La2GaTe (R-3m)

The starting structure is a calculated one from the Alexandria database (agm001948346).

Method
Structure relaxed by r2SCAN in a DFT program. Relaxed separately: PBEsol.

Computing times, on virtual CPUs of a shared AMD EPYC server
Method | k-points | One run
r2SCAN | 9×9×9 | 47 s on 1 CPU
PBEsol | 9×9×9 | 41 s on 1 CPU
HSE06 | 7×7×7 | 39 s on 4 CPUs
HISS | 7×7×7 | 44 s on 4 CPUs
One run is the wall time to compute the 4-atom cell from scratch, at fixed geometry with those k-points, plus any analysis of its bands, orbitals and charges, which differs between methods.

The plasma energy is the unscreened one, from the bands' slopes on the Fermi surface, which was sampled on a fine grid of its own, and not on the k-mesh. It is not the plasmon's energy, which is shifted by transitions between bands. Among metals that have been measured, Drude fits to optical data mostly come within 10% of such values for simple and noble metals. They are up to about 40% lower for transition metals and their compounds, and lower still for strongly correlated ones. The mean over directions is a root mean square, and can be far from the value in any one direction: here the values in the basal plane and along c differ by a factor of up to 1.8. The resistivity is only the part that phonons cause in a perfect, ordered crystal, by the Boltzmann equation with harmonic phonons and no thermal expansion. In tests, half of 74 compounds measured 1.1 to 2 times r2SCAN's value, or 1.2 to 2.1 times PBEsol's, in part from their defects. A quarter measured more, carbides often several times as much, and a few about a third less than was computed. With a mean free path under about 3 nm a real metal's resistivity begins to saturate. That is left out, and may be why PBEsol puts titanium's and vanadium's about 25% high. Vanadium's is 60% high in r2SCAN, which makes its coupling too strong. The mean over directions is the inverse of the mean conductivity, and is near a polycrystal's value.

Structure
The crystal is trigonal (R-3m). Its primitive cell in extended XYZ format, in Å:
4
Lattice="2.1901 3.7933 0 -2.1901 3.7933 0 0 -2.5289 7.9453" pbc="T T T"
Ga 0 0 0
Te 0 2.529 3.973
La 0 0 6.048
La 0 5.058 1.897

Stability
At 0 K, r2SCAN finds no imaginary vibration in a supercell of 256 atoms.

Properties
Property | Method and value
Formation energy (eV/atom) | r2SCAN gives −1.188, PBEsol gives −0.989
Volume per atom (Å³) | r2SCAN gives 33.00, PBEsol gives 31.31
Resistivity from phonons at 300 K (mean over directions), in μΩ cm | r2SCAN gives 135.5, PBEsol gives 100.1
Drude plasma energy (mean over directions), in eV | r2SCAN gives 2.68, PBEsol gives 2.70

It has no band gap in r2SCAN, and the states at the Fermi level are mainly La d and Ga p. It has none in HSE06 or HISS either.